Orthorhombic TaVSi from first principles

The starting structure is a calculated one from the Alexandria database (agm002357142).

The geometry is from r2SCAN (our DFT code, 500 eV cutoff) under symmetry constraints. Single-point runs followed with the hybrid HSE06 (our DFT code). Values from PBEsol (our DFT code) and the machine-learned potential PET-OMat-S follow a separate relaxation.

Computing times, on virtual CPUs of a shared AMD EPYC server
Method | k-points | One run
r2SCAN (our DFT code) | 5×9×4 | 62 s on 1 CPU
r2SCAN (VASP) | 5×9×4 | not given
PBEsol (our DFT code) | 5×9×4 | 50 s on 1 CPU
SCAN+rVV10 (VASP) | 5×9×4 | not given
r2SCAN+SOC (our DFT code) | 5×9×4 | 1.8 min on 2 CPUs
HSE06 (our DFT code) | 5×9×4 | 2 min on 6 CPUs
HSE12s (our DFT code) | 5×9×4 | 54 s on 6 CPUs
PET-OMat-S | n/a | under 1 s on 1 CPU
One run is the wall time to compute the 12-atom cell from scratch, at fixed geometry with those k-points, plus any analysis of its bands, orbitals and charges, which differs between methods.

HSE06 tends to make a metal's bands too wide and its moments too large, so a GGA is often nearer to measurement. The density of states is a broadened average over interpolated bands, and can be 20% or more from the value at the Fermi level itself.

data_TaVSi
_symmetry_space_group_name_H-M 'Pnma'
_symmetry_Int_Tables_number 62
_cell_length_a 6.524
_cell_length_b 3.382
_cell_length_c 7.871
_cell_angle_alpha 90
_cell_angle_beta 90
_cell_angle_gamma 90
loop_
_atom_site_label
_atom_site_fract_x
_atom_site_fract_y
_atom_site_fract_z
Si1 0.2534 0.25 0.1383
V1 0.13 0.25 0.4394
Ta1 0.0465 0.25 0.8328

At 0 K, PBEsol finds no imaginary vibration at the zone centre.

Formation energy (eV/atom): r2SCAN gives −0.680, PBEsol gives −0.670, PET-OMat-S gives −0.621
Volume per atom (Å³): r2SCAN gives 14.47, PBEsol gives 14.28, PET-OMat-S gives 14.72
Bulk modulus (GPa): PBEsol gives 221, PET-OMat-S gives 198
Density of states within 0.4 eV of E_F (states/eV per atom): r2SCAN gives 0.40, HSE06 gives 0.30, PBEsol gives 0.45
Shear modulus (GPa): PBEsol gives 127, PET-OMat-S gives 122
Debye temperature from elasticity (K): PBEsol gives 484, PET-OMat-S gives 477
Highest phonon at Γ (cm⁻¹): PBEsol gives 474, PET-OMat-S gives 457

It has no band gap in r2SCAN, and the states at the Fermi level are mainly V d and Ta d. It has none in HSE06 or HSE12s either.